YMgRh2Ge2 (P-3m1)

YMgRh2Ge2 was modelled from CaMgRh2Ge2 (P-3m1) by replacing Ca by Y.

Method
The DFT code relaxed the cell in r2SCAN, with the DFT code's soft PAW datasets, plane waves to 500 eV, Gaussian smearing of 0.1 eV. A copy was also relaxed with the hybrid HSE06.

Computing times, on virtual CPUs of a shared Intel Xeon server
Method | k-points | One run
r2SCAN | 10×10×5 | 56 s on 1 CPU
r2SCAN+SOC | 10×10×5 | 2.5 min on 1 CPU
HSE06 | 8×8×4 | 59 s on 4 CPUs
One run is the wall time to compute the 6-atom cell from scratch, at fixed geometry with those k-points, plus any analysis of its bands, orbitals and charges, which differs between methods.

The plasma energy is the unscreened one, from the bands' slopes on the Fermi surface, which was sampled on a fine grid of its own, and not on the k-mesh. It is not the plasmon's energy, which is shifted by transitions between bands. Among metals that have been measured, Drude fits to optical data mostly come within 10% of such values for simple and noble metals. They are up to about 40% lower for transition metals and their compounds, and lower still for strongly correlated ones. The mean over directions is a root mean square. The resistivity is only the part that phonons cause in a perfect, ordered crystal, by the Boltzmann equation with harmonic phonons and no thermal expansion. In tests, half of 74 compounds measured 1.1 to 2 times r2SCAN's value, or 1.2 to 2.1 times PBEsol's, in part from their defects. A quarter measured more, carbides often several times as much, and a few about a third less than was computed. The mean over directions is the inverse of the mean conductivity, and is near a polycrystal's value. HSE06 tends to make a metal's bands too wide and its moments too large, so a GGA is often nearer to measurement.

Structure
data_YMgRh2Ge2
_symmetry_space_group_name_H-M 'P-3m1'
_symmetry_Int_Tables_number 164
_cell_length_a 4.249
_cell_length_b 4.249
_cell_length_c 6.693
_cell_angle_alpha 90
_cell_angle_beta 90
_cell_angle_gamma 120
loop_
_atom_site_label
_atom_site_fract_x
_atom_site_fract_y
_atom_site_fract_z
Mg1 0 0 0.5
Y1 0 0 0
Ge1 0.6667 0.3333 0.2648
Rh1 0.3333 0.6667 0.3559

Properties
Formation energy (eV/atom): r2SCAN gives −0.838, HSE06 gives −0.937
Volume per atom (Å³): r2SCAN gives 17.44, HSE06 gives 17.33
Resistivity from phonons at 300 K (mean over directions), in μΩ cm: r2SCAN gives 19.5
Drude plasma energy (mean over directions), in eV: r2SCAN gives 4.87

It has no band gap in r2SCAN. It has none in HSE06 either.

Stability
At 0 K, r2SCAN finds no imaginary vibration in a supercell of 192 atoms.